Relaxed structures: Co3Pt4Ni

Films of Co3Pt4Ni with (100) faces were cut to different thicknesses. Each has the bulk's composition, and bare surfaces. Indices refer to the conventional cell of the ordered crystal (I4/mmm). On the tetragonal axes of the simpler crystal in which Co and Ni aren't told apart, (100) is of the type {110}. The in-plane lattice was held at the bulk's, and all atoms relaxed.

Co3Pt4Ni (I4/mmm), spin-polarized, relaxed in r2SCAN:
{"group": "I4/mmm", "cell": {"a": 3.807, "c": 14.685}, "sites": [["Co", "2a", 0, 0, 0], ["Co", "4e", 0, 0, 0.2512], ["Ni", "2b", 0, 0, 0.5], ["Pt", "8g", 0, 0.5, 0.1248]]}

Co3Pt4Ni (I4/mmm), spin-polarized, relaxed in PBEsol:
{"group": "I4/mmm", "cell": {"a": 3.773, "c": 14.527}, "sites": [["Co", "2a", 0, 0, 0], ["Co", "4e", 0, 0, 0.2514], ["Ni", "2b", 0, 0, 0.5], ["Pt", "8g", 0, 0.5, 0.1252]]}

The (100) surface of Co3Pt4Ni (I4/mmm), 3.8 Å film, spin-polarized, relaxed in r2SCAN:
16
Lattice="14.6876 0 0 0 3.8076 0 0 0 14.8867" pbc="T T F"
Pt 1.851 0 6.544
Pt 5.502 0 6.484
Pt 9.186 0 6.484
Pt 12.836 0 6.544
Co 7.344 1.904 6.535
Ni 0 1.904 6.642
Co 3.643 1.904 6.562
Co 11.045 1.904 6.562
Ni 7.344 0 8.244
Co 3.701 0 8.325
Co 10.987 0 8.325
Pt 5.493 1.904 8.343
Pt 9.195 1.904 8.343
Co 0 0 8.352
Pt 1.842 1.904 8.402
Pt 12.846 1.904 8.402

The (100) surface of Co3Pt4Ni (I4/mmm), 3.8 Å film, spin-polarized, relaxed in PBEsol:
16
Lattice="14.5272 0 0 0 3.7732 0 0 0 14.8867" pbc="T T F"
Pt 1.844 0 6.462
Pt 12.683 0 6.462
Ni 0 1.887 6.543
Pt 5.504 0 6.557
Pt 9.023 0 6.557
Co 3.644 1.887 6.674
Co 7.264 1.887 6.719
Co 10.884 1.887 6.674
Co 0 0 8.168
Co 3.62 0 8.212
Co 10.907 0 8.212
Ni 7.264 0 8.344
Pt 1.759 1.887 8.329
Pt 12.768 1.887 8.329
Pt 5.42 1.887 8.424
Pt 9.108 1.887 8.424

The (100) surface of Co3Pt4Ni (I4/mmm), 5.7 Å film, spin-polarized, relaxed in r2SCAN:
24
Lattice="14.6876 0 0 0 3.8076 0 0 0 16.7733" pbc="T T F"
Pt 1.828 0 6.499
Pt 5.532 0 6.488
Pt 9.155 0 6.488
Pt 12.86 0 6.499
Co 3.677 1.904 6.535
Co 7.344 1.904 6.51
Co 11.011 1.904 6.535
Ni 0 1.904 6.597
Co 0 0 8.387
Co 3.683 0 8.387
Ni 7.344 0 8.387
Co 11.005 0 8.387
Pt 1.863 1.904 8.387
Pt 5.504 1.904 8.387
Pt 9.184 1.904 8.387
Pt 12.825 1.904 8.387
Ni 0 1.904 10.176
Co 3.677 1.904 10.238
Co 11.011 1.904 10.238
Pt 1.828 0 10.274
Pt 5.532 0 10.285
Pt 9.155 0 10.285
Pt 12.86 0 10.274
Co 7.344 1.904 10.263

The (100) surface of Co3Pt4Ni (I4/mmm), 5.7 Å film, spin-polarized, relaxed in PBEsol:
24
Lattice="14.5272 0 0 0 3.7732 0 0 0 16.7733" pbc="T T F"
Pt 1.823 0 6.537
Pt 5.465 0 6.514
Pt 9.062 0 6.514
Pt 12.704 0 6.537
Co 7.264 1.887 6.544
Ni 0 1.887 6.623
Co 3.646 1.887 6.588
Co 10.881 1.887 6.588
Co 0 0 8.387
Co 3.66 0 8.387
Ni 7.264 0 8.387
Co 10.868 0 8.387
Pt 1.85 1.887 8.387
Pt 5.46 1.887 8.387
Pt 9.067 1.887 8.387
Pt 12.677 1.887 8.387
Pt 1.823 0 10.236
Pt 12.704 0 10.236
Ni 0 1.887 10.15
Co 3.646 1.887 10.186
Co 7.264 1.887 10.229
Co 10.881 1.887 10.186
Pt 5.465 0 10.259
Pt 9.062 0 10.259

The (100) surface of Co3Pt4Ni (I4/mmm), 7.5 Å film, spin-polarized, relaxed in r2SCAN:
32
Lattice="14.6876 0 0 0 3.8076 0 0 0 18.66" pbc="T T F"
Pt 1.854 0 6.472
Pt 5.533 0 6.487
Pt 9.155 0 6.487
Pt 12.834 0 6.472
Ni 0 1.904 6.524
Co 3.69 1.904 6.55
Co 7.344 1.904 6.525
Co 10.998 1.904 6.55
Co 0 0 8.295
Co 3.686 0 8.332
Co 11.001 0 8.332
Ni 7.344 0 8.351
Pt 1.824 1.904 8.366
Pt 5.511 1.904 8.394
Pt 9.177 1.904 8.394
Pt 12.863 1.904 8.366
Pt 1.833 0 10.266
Pt 5.519 0 10.294
Pt 9.168 0 10.294
Pt 12.855 0 10.266
Ni 0 1.904 10.309
Co 3.657 1.904 10.328
Co 11.03 1.904 10.328
Co 7.344 1.904 10.365
Co 0 0 12.135
Co 3.654 0 12.11
Ni 7.344 0 12.136
Co 11.034 0 12.11
Pt 1.811 1.904 12.173
Pt 5.49 1.904 12.188
Pt 9.198 1.904 12.188
Pt 12.876 1.904 12.173

The (100) surface of Co3Pt4Ni (I4/mmm), 7.5 Å film, spin-polarized, relaxed in PBEsol:
32
Lattice="14.5272 0 0 0 3.7732 0 0 0 18.66" pbc="T T F"
Pt 1.83 0 6.506
Pt 5.51 0 6.537
Pt 9.017 0 6.537
Pt 12.697 0 6.506
Ni 0 1.887 6.6
Co 3.665 1.887 6.615
Co 7.264 1.887 6.586
Co 10.863 1.887 6.615
Co 0 0 8.281
Co 3.657 0 8.282
Co 10.87 0 8.282
Ni 7.264 0 8.418
Pt 1.843 1.887 8.373
Pt 5.458 1.887 8.419
Pt 9.069 1.887 8.419
Pt 12.685 1.887 8.373
Pt 1.806 0 10.241
Pt 12.721 0 10.241
Ni 0 1.887 10.242
Pt 5.421 0 10.287
Pt 9.106 0 10.287
Co 3.606 1.887 10.378
Co 7.264 1.887 10.379
Co 10.921 1.887 10.378
Co 3.599 0 12.045
Co 10.928 0 12.045
Co 0 0 12.074
Ni 7.264 0 12.06
Pt 1.753 1.887 12.123
Pt 12.774 1.887 12.123
Pt 5.433 1.887 12.154
Pt 9.094 1.887 12.154

The (100) surface of Co3Pt4Ni (I4/mmm), 9.4 Å film, spin-polarized, relaxed in r2SCAN:
40
Lattice="14.6876 0 0 0 3.8076 0 0 0 20.5467" pbc="T T F"
Pt 1.84 0 6.462
Pt 5.501 0 6.468
Pt 9.187 0 6.468
Pt 12.847 0 6.462
Co 3.669 1.904 6.507
Co 7.344 1.904 6.475
Co 11.018 1.904 6.507
Ni 0 1.904 6.575
Co 0 0 8.262
Ni 7.344 0 8.307
Co 3.676 0 8.363
Co 11.012 0 8.363
Pt 1.849 1.904 8.364
Pt 5.512 1.904 8.364
Pt 9.176 1.904 8.364
Pt 12.838 1.904 8.364
Pt 1.791 0 10.273
Pt 5.545 0 10.273
Pt 9.143 0 10.273
Pt 12.897 0 10.273
Ni 0 1.904 10.273
Co 3.672 1.904 10.273
Co 7.344 1.904 10.273
Co 11.016 1.904 10.273
Co 3.676 0 12.184
Ni 7.344 0 12.24
Co 11.012 0 12.184
Pt 1.849 1.904 12.183
Pt 5.512 1.904 12.183
Pt 9.176 1.904 12.183
Pt 12.838 1.904 12.183
Co 0 0 12.285
Ni 0 1.904 13.972
Co 3.669 1.904 14.039
Co 11.018 1.904 14.039
Pt 1.84 0 14.084
Pt 5.501 0 14.078
Pt 9.187 0 14.078
Pt 12.847 0 14.084
Co 7.344 1.904 14.072

The (100) surface of Co3Pt4Ni (I4/mmm), 9.4 Å film, spin-polarized, relaxed in PBEsol:
40
Lattice="14.5272 0 0 0 3.7732 0 0 0 20.5467" pbc="T T F"
Pt 1.831 0 6.529
Pt 5.471 0 6.521
Pt 9.056 0 6.521
Pt 12.696 0 6.529
Ni 0 1.887 6.62
Co 3.635 1.887 6.615
Co 7.264 1.887 6.562
Co 10.893 1.887 6.615
Co 0 0 8.324
Co 3.652 0 8.338
Co 10.875 0 8.338
Ni 7.264 0 8.379
Pt 1.825 1.887 8.4
Pt 5.453 1.887 8.395
Pt 9.074 1.887 8.395
Pt 12.702 1.887 8.4
Pt 1.813 0 10.273
Pt 5.441 0 10.273
Pt 9.086 0 10.273
Pt 12.714 0 10.273
Ni 0 1.887 10.273
Co 3.618 1.887 10.273
Co 7.264 1.887 10.273
Co 10.909 1.887 10.273
Pt 1.825 1.887 12.147
Pt 12.702 1.887 12.147
Co 0 0 12.223
Co 3.652 0 12.209
Ni 7.264 0 12.168
Co 10.875 0 12.209
Pt 5.453 1.887 12.152
Pt 9.074 1.887 12.152
Ni 0 1.887 13.927
Co 3.635 1.887 13.932
Co 10.893 1.887 13.932
Pt 1.831 0 14.018
Pt 5.471 0 14.026
Pt 9.056 0 14.026
Pt 12.696 0 14.018
Co 7.264 1.887 13.985
